Relaxed structures: SnSi3

In SnSi3, every Sn atom was replaced by C or Ge. Each began in the structure of SnSi3, and the atoms and the lattice relaxed within its symmetry.

SnSi3 (P3m1), relaxed in r2SCAN (VASP):
{"group": "P3m1", "cell": {"a": 4.033, "c": 13.319}, "sites": [["Si", "1a", 0, 0, 0.0786], ["Si", "1a", 0, 0, 0.4018], ["Si", "1a", 0, 0, 0.903], ["Si", "1b", "1/3", "2/3", 0.3484], ["Si", "1c", "2/3", "1/3", 0.6708], ["Si", "1c", "2/3", "1/3", 0.8484], ["Sn", "1a", 0, 0, 0.5968], ["Sn", "1b", "1/3", "2/3", 0.1522]]}

SnSi3 (P3m1), relaxed in PBEsol (VASP):
{"group": "P3m1", "cell": {"a": 4.022, "c": 13.287}, "sites": [["Si", "1a", 0, 0, 0.0785], ["Si", "1a", 0, 0, 0.4014], ["Si", "1a", 0, 0, 0.9026], ["Si", "1b", "1/3", "2/3", 0.3487], ["Si", "1c", "2/3", "1/3", 0.6711], ["Si", "1c", "2/3", "1/3", 0.8488], ["Sn", "1a", 0, 0, 0.5962], ["Sn", "1b", "1/3", "2/3", 0.1528]]}

SnSi3 (P3m1), relaxed in WC (Quantum ESPRESSO):
{"group": "P3m1", "cell": {"a": 4.026, "c": 13.299}, "sites": [["Si", "1a", 0, 0, 0.0785], ["Si", "1a", 0, 0, 0.4014], ["Si", "1a", 0, 0, 0.9026], ["Si", "1b", "1/3", "2/3", 0.3486], ["Si", "1c", "2/3", "1/3", 0.6711], ["Si", "1c", "2/3", "1/3", 0.8488], ["Sn", "1a", 0, 0, 0.5963], ["Sn", "1b", "1/3", "2/3", 0.1527]]}

SnSi3 (P3m1), relaxed in LAK (VASP):
{"group": "P3m1", "cell": {"a": 4.071, "c": 13.465}, "sites": [["Si", "1a", 0, 0, 0.0774], ["Si", "1a", 0, 0, 0.4018], ["Si", "1a", 0, 0, 0.9031], ["Si", "1b", "1/3", "2/3", 0.3484], ["Si", "1c", "2/3", "1/3", 0.6721], ["Si", "1c", "2/3", "1/3", 0.8483], ["Sn", "1a", 0, 0, 0.5978], ["Sn", "1b", "1/3", "2/3", 0.1512]]}

SnSi3 (P3m1), relaxed in LDA (CP2K):
{"group": "P3m1", "cell": {"a": 3.984, "c": 13.132}, "sites": [["Si", "1a", 0, 0, 0.0797], ["Si", "1a", 0, 0, 0.402], ["Si", "1a", 0, 0, 0.903], ["Si", "1b", "1/3", "2/3", 0.3482], ["Si", "1c", "2/3", "1/3", 0.6697], ["Si", "1c", "2/3", "1/3", 0.8484], ["Sn", "1a", 0, 0, 0.5967], ["Sn", "1b", "1/3", "2/3", 0.1522]]}

CSi3 (P3m1), relaxed in r2SCAN (VASP):
{"group": "P3m1", "cell": {"a": 3.415, "c": 11.686}, "sites": [["C", "1a", 0, 0, 0.5827], ["C", "1b", "1/3", "2/3", 0.1667], ["Si", "1a", 0, 0, 0.1194], ["Si", "1a", 0, 0, 0.4198], ["Si", "1a", 0, 0, 0.9194], ["Si", "1b", "1/3", "2/3", 0.3305], ["Si", "1c", "2/3", "1/3", 0.6303], ["Si", "1c", "2/3", "1/3", 0.8311]]}

CSi3 (P3m1), relaxed in PBEsol (VASP):
{"group": "P3m1", "cell": {"a": 3.384, "c": 11.748}, "sites": [["C", "1a", 0, 0, 0.5832], ["C", "1b", "1/3", "2/3", 0.1665], ["Si", "1a", 0, 0, 0.1209], ["Si", "1a", 0, 0, 0.4213], ["Si", "1a", 0, 0, 0.9215], ["Si", "1b", "1/3", "2/3", 0.329], ["Si", "1c", "2/3", "1/3", 0.6289], ["Si", "1c", "2/3", "1/3", 0.8286]]}

CSi3 (P3m1), relaxed in LAK (VASP):
{"group": "P3m1", "cell": {"a": 3.454, "c": 11.681}, "sites": [["C", "1a", 0, 0, 0.5822], ["C", "1b", "1/3", "2/3", 0.1669], ["Si", "1a", 0, 0, 0.1183], ["Si", "1a", 0, 0, 0.4182], ["Si", "1a", 0, 0, 0.9175], ["Si", "1b", "1/3", "2/3", 0.332], ["Si", "1c", "2/3", "1/3", 0.6315], ["Si", "1c", "2/3", "1/3", 0.8335]]}

GeSi3 (P3m1), relaxed in r2SCAN (VASP):
{"group": "P3m1", "cell": {"a": 3.874, "c": 12.723}, "sites": [["Ge", "1a", 0, 0, 0.5939], ["Ge", "1b", "1/3", "2/3", 0.1551], ["Si", "1a", 0, 0, 0.0904], ["Si", "1a", 0, 0, 0.4054], ["Si", "1a", 0, 0, 0.9061], ["Si", "1b", "1/3", "2/3", 0.3452], ["Si", "1c", "2/3", "1/3", 0.6588], ["Si", "1c", "2/3", "1/3", 0.8451]]}

GeSi3 (P3m1), relaxed in PBEsol (VASP):
{"group": "P3m1", "cell": {"a": 3.872, "c": 12.704}, "sites": [["Ge", "1a", 0, 0, 0.594], ["Ge", "1b", "1/3", "2/3", 0.155], ["Si", "1a", 0, 0, 0.0905], ["Si", "1a", 0, 0, 0.4053], ["Si", "1a", 0, 0, 0.906], ["Si", "1b", "1/3", "2/3", 0.3452], ["Si", "1c", "2/3", "1/3", 0.6588], ["Si", "1c", "2/3", "1/3", 0.8452]]}

GeSi3 (P3m1), relaxed in WC (Quantum ESPRESSO):
{"group": "P3m1", "cell": {"a": 3.874, "c": 12.713}, "sites": [["Ge", "1a", 0, 0, 0.5939], ["Ge", "1b", "1/3", "2/3", 0.155], ["Si", "1a", 0, 0, 0.0905], ["Si", "1a", 0, 0, 0.4053], ["Si", "1a", 0, 0, 0.906], ["Si", "1b", "1/3", "2/3", 0.3452], ["Si", "1c", "2/3", "1/3", 0.6588], ["Si", "1c", "2/3", "1/3", 0.8452]]}

GeSi3 (P3m1), relaxed in LAK (VASP):
{"group": "P3m1", "cell": {"a": 3.907, "c": 12.837}, "sites": [["Ge", "1a", 0, 0, 0.5944], ["Ge", "1b", "1/3", "2/3", 0.1546], ["Si", "1a", 0, 0, 0.0893], ["Si", "1a", 0, 0, 0.4051], ["Si", "1a", 0, 0, 0.9058], ["Si", "1b", "1/3", "2/3", 0.3455], ["Si", "1c", "2/3", "1/3", 0.66], ["Si", "1c", "2/3", "1/3", 0.8452]]}

GeSi3 (P3m1), relaxed in LDA (CP2K):
{"group": "P3m1", "cell": {"a": 3.835, "c": 12.59}, "sites": [["Ge", "1a", 0, 0, 0.594], ["Ge", "1b", "1/3", "2/3", 0.155], ["Si", "1a", 0, 0, 0.0908], ["Si", "1a", 0, 0, 0.4055], ["Si", "1a", 0, 0, 0.9062], ["Si", "1b", "1/3", "2/3", 0.3451], ["Si", "1c", "2/3", "1/3", 0.6585], ["Si", "1c", "2/3", "1/3", 0.845]]}

GeSi3 (P3m1), held on the lattice of SnSi3, relaxed in r2SCAN (VASP):
{"group": "P3m1", "cell": {"a": 4.033, "c": 13.319}, "sites": [["Ge", "1a", 0, 0, 0.5945], ["Ge", "1b", "1/3", "2/3", 0.1544], ["Si", "1a", 0, 0, 0.0898], ["Si", "1a", 0, 0, 0.4056], ["Si", "1a", 0, 0, 0.9062], ["Si", "1b", "1/3", "2/3", 0.3452], ["Si", "1c", "2/3", "1/3", 0.6592], ["Si", "1c", "2/3", "1/3", 0.845]]}

GeSi3 (P3m1), held on the lattice of SnSi3, relaxed in PBEsol (VASP):
{"group": "P3m1", "cell": {"a": 4.022, "c": 13.287}, "sites": [["Ge", "1a", 0, 0, 0.5944], ["Ge", "1b", "1/3", "2/3", 0.1545], ["Si", "1a", 0, 0, 0.0899], ["Si", "1a", 0, 0, 0.4056], ["Si", "1a", 0, 0, 0.9062], ["Si", "1b", "1/3", "2/3", 0.3452], ["Si", "1c", "2/3", "1/3", 0.6592], ["Si", "1c", "2/3", "1/3", 0.8451]]}

GeSi3 (P3m1), held on the lattice of SnSi3, relaxed in LAK (VASP):
{"group": "P3m1", "cell": {"a": 4.071, "c": 13.465}, "sites": [["Ge", "1a", 0, 0, 0.5952], ["Ge", "1b", "1/3", "2/3", 0.1537], ["Si", "1a", 0, 0, 0.0885], ["Si", "1a", 0, 0, 0.4053], ["Si", "1a", 0, 0, 0.906], ["Si", "1b", "1/3", "2/3", 0.3455], ["Si", "1c", "2/3", "1/3", 0.6606], ["Si", "1c", "2/3", "1/3", 0.8452]]}
